Relaxed structures: MgRh3B

One point defect at a time was put into MgRh3B: Mg vacancy; Mg-on-Rh antisite (14-fold site); B interstitial. The perfect cell has 30 atoms. Its lattice was held, and the atoms relaxed.

MgRh3B (Amm2), relaxed in PBEsol:
{"group": "Amm2", "cell": {"a": 2.863, "b": 5.588, "c": 8.146}, "sites": [["B", "2a", 0, 0, 0.2928], ["Mg", "2a", 0, 0, 0.0001], ["Rh", "2a", 0, 0, 0.5347], ["Rh", "4e", 0.5, 0.2417, 0.7626]]}

A neutral Mg vacancy in MgRh3B (Amm2), 30-atom cell, relaxed in r2SCAN:
29
Lattice="5.7774 -2.8007 -4.082 -5.7774 2.8007 -4.082 5.7774 5.6015 0" pbc="T T T"
Rh 2.889 2.801 -7.849
B 0 0 -6.015
Rh -1.468 1.434 -5.96
Rh 1.452 1.433 -5.963
Rh 4.358 1.463 -5.982
Rh 1.419 4.139 -5.982
Rh 4.325 4.169 -5.963
Rh 7.246 4.167 -5.96
B 2.934 -0.004 -5.795
B 2.844 5.605 -5.795
Mg -3.285 2.807 -4.078
Mg 9.063 2.794 -4.078
Mg 5.883 2.75 -4.045
Mg 2.889 2.801 -4.048
Mg -0.106 2.852 -4.045
Rh 0 0 -3.908
Rh 5.769 -0.063 -3.754
Rh 2.909 -0.021 -3.81
Rh 2.869 5.622 -3.81
Rh 0.008 5.664 -3.754
Rh -1.41 1.369 -2.012
Rh 1.432 1.372 -2.023
Rh 4.346 4.23 -2.023
Rh 7.187 4.232 -2.012
Rh 4.31 1.34 -1.911
Rh 1.467 4.261 -1.911
B 2.889 2.801 -1.663
B 0.021 2.807 -1.639
B 5.756 2.795 -1.639

A neutral Mg vacancy in MgRh3B (Amm2), 30-atom cell, relaxed in PBEsol:
29
Lattice="5.7252 -2.794 -4.0728 -5.7252 2.794 -4.0728 5.7252 5.588 0" pbc="T T T"
Rh 2.863 2.794 -7.829
B 0 0 -6.025
Rh 4.322 1.468 -5.969
Rh 1.404 4.12 -5.969
Rh -1.459 1.435 -5.94
Rh 1.441 1.434 -5.942
Rh 4.284 4.154 -5.942
Rh 7.184 4.153 -5.94
B 2.915 -0.003 -5.787
B 2.81 5.591 -5.787
Mg -3.285 2.803 -4.059
Mg 9.011 2.785 -4.059
Mg 5.84 2.738 -4.028
Mg -0.115 2.85 -4.028
Mg 2.863 2.794 -4.031
Rh 0 0 -3.907
Rh 2.881 -0.023 -3.802
Rh 2.845 5.611 -3.802
Rh 5.717 -0.075 -3.746
Rh 0.009 5.663 -3.746
Rh -1.392 1.357 -2.008
Rh 1.417 1.361 -2.021
Rh 4.308 4.227 -2.021
Rh 7.117 4.231 -2.008
Rh 4.268 1.328 -1.911
Rh 1.457 4.26 -1.911
B 2.863 2.794 -1.661
B 0.024 2.804 -1.641
B 5.701 2.784 -1.641

A neutral Mg-on-Rh antisite (14-fold site) in MgRh3B (Amm2), 30-atom cell, relaxed in r2SCAN:
30
Lattice="5.7774 -2.8007 -4.082 -5.7774 2.8007 -4.082 5.7774 5.6015 0" pbc="T T T"
Rh 2.866 2.773 -7.862
Rh -1.395 1.394 -6.055
Rh 7.222 4.235 -6.079
Rh 4.278 1.395 -6.016
Mg 1.433 1.51 -6.035
Rh 4.217 4.097 -6.021
Rh 1.422 4.161 -5.965
B 2.997 -0.144 -5.757
B 5.657 5.448 -5.777
B 2.858 5.636 -5.775
Mg -2.871 2.746 -4.125
Mg 5.787 2.834 -4.105
Mg 8.671 2.826 -4.114
Mg -0.05 2.889 -4.013
Mg 2.924 2.862 -3.993
Rh 2.888 0.032 -3.806
Rh 5.753 0.022 -3.784
Rh 0.052 0.051 -3.843
Rh -0.024 5.607 -3.787
Rh 2.892 5.624 -3.814
Rh 4.349 4.237 -1.986
Rh 7.203 4.257 -1.979
Rh -1.34 1.322 -1.949
Rh 4.334 1.348 -1.931
Rh 1.474 1.382 -1.927
Rh 1.463 4.265 -1.923
B 0.043 2.826 -1.653
B 5.765 2.813 -1.675
B 2.911 2.824 -1.645
Mg 5.766 5.551 -0.031

A neutral Mg-on-Rh antisite (14-fold site) in MgRh3B (Amm2), 30-atom cell, relaxed in PBEsol:
30
Lattice="5.7252 -2.794 -4.0728 -5.7252 2.794 -4.0728 5.7252 5.588 0" pbc="T T T"
Rh 2.85 2.777 -7.855
Rh 7.155 4.209 -6.057
Rh -1.386 1.403 -6.037
Rh 4.243 1.401 -6.008
Mg 1.423 1.52 -6.024
Rh 4.195 4.084 -6.007
Rh 1.413 4.15 -5.958
B 5.614 5.452 -5.763
B 2.839 5.617 -5.766
B 2.962 -0.13 -5.747
Mg -2.846 2.744 -4.106
Mg 5.736 2.818 -4.088
Mg 8.59 2.816 -4.095
Mg -0.047 2.874 -4.004
Mg 2.9 2.852 -3.987
Rh 0.042 0.037 -3.824
Rh 2.86 0.025 -3.794
Rh 5.702 0.024 -3.782
Rh -0.017 5.592 -3.78
Rh 2.865 5.609 -3.803
Rh 4.307 4.234 -1.973
Rh 7.142 4.252 -1.967
Rh -1.341 1.314 -1.943
Rh 4.297 1.34 -1.928
Rh 1.455 1.369 -1.926
Rh 1.447 4.257 -1.922
B 0.036 2.816 -1.66
B 2.88 2.811 -1.656
B 5.715 2.807 -1.678
Mg 5.711 5.541 -0.021

A neutral B interstitial in MgRh3B (Amm2), 30-atom cell, relaxed in r2SCAN:
31
Lattice="5.7774 -2.8007 -4.082 -5.7774 2.8007 -4.082 5.7774 5.6015 0" pbc="T T T"
Rh 2.908 2.758 -7.877
Rh -1.447 1.434 -6.042
Rh 1.456 1.411 -6.009
Rh 4.371 1.432 -6.036
Rh 1.461 4.139 -5.993
Rh 4.319 4.14 -6.039
B 2.918 0.019 -5.873
Rh 7.206 4.151 -5.894
B 5.744 5.614 -5.872
B 2.911 5.577 -5.708
Mg -2.885 2.795 -4.147
Mg 0.003 2.81 -4.083
Mg 2.886 2.838 -4.082
Mg 5.737 2.696 -4.046
Mg 8.695 2.697 -4.048
Rh 3.153 0.079 -3.879
B 7.235 4.73 -3.858
Rh 5.51 5.627 -3.878
Rh 5.897 -0.036 -3.799
Rh -0.006 5.613 -3.756
Rh 2.77 5.605 -3.747
Rh 1.439 1.331 -2.023
Rh -1.468 1.351 -1.952
Rh 4.368 1.347 -1.921
Rh 1.436 4.211 -1.92
Rh 4.29 4.204 -1.914
Rh 7.216 4.178 -1.937
B 2.869 2.742 -1.681
B 0.009 2.75 -1.683
B 5.766 2.778 -1.635
Mg 0.001 0.009 -0.071

A neutral B interstitial in MgRh3B (Amm2), 30-atom cell, relaxed in PBEsol:
31
Lattice="5.7252 -2.794 -4.0728 -5.7252 2.794 -4.0728 5.7252 5.588 0" pbc="T T T"
Rh 2.88 2.749 -7.857
Rh -1.421 1.444 -6.018
Rh 1.444 1.418 -5.981
Rh 4.319 1.429 -6.019
Rh 1.455 4.131 -5.98
Rh 4.285 4.123 -6.027
Rh 7.131 4.111 -5.928
B 2.873 0.004 -5.833
B 5.7 5.594 -5.845
B 2.892 5.576 -5.715
Mg -2.857 2.779 -4.116
Mg 0.007 2.802 -4.055
Mg 2.86 2.836 -4.065
Mg 5.682 2.693 -4.04
Mg 8.614 2.69 -4.039
B 7.18 4.714 -3.924
Rh 5.458 5.628 -3.855
Rh 5.846 -0.036 -3.776
Rh 3.139 0.103 -3.847
Rh -0.016 5.587 -3.762
Rh 2.744 5.582 -3.754
Rh 1.421 1.322 -2.003
Rh 7.162 4.189 -1.974
Rh -1.473 1.335 -1.929
Rh 4.34 1.347 -1.892
Rh 1.413 4.199 -1.919
Rh 4.25 4.199 -1.911
B -0.006 2.74 -1.671
B 2.841 2.737 -1.683
B 5.729 2.789 -1.653
Mg 5.729 5.584 -0.057
